Relaxed structures: CdZn3Se4

In CdZn3Se4, every Se atom was replaced by S or Te. Each began in the structure of CdZn3Se4, and the atoms and the lattice relaxed within its symmetry.

CdZn3S4 (P-43m), held on the lattice of CdZn3Se4, relaxed in PBEsol:
{"group": "P-43m", "cell": {"a": 5.745}, "sites": [["Cd", "1a", 0, 0, 0], ["S", "4e", 0.2614, 0.2614, 0.7386], ["Zn", "3c", 0, 0.5, 0.5]]}
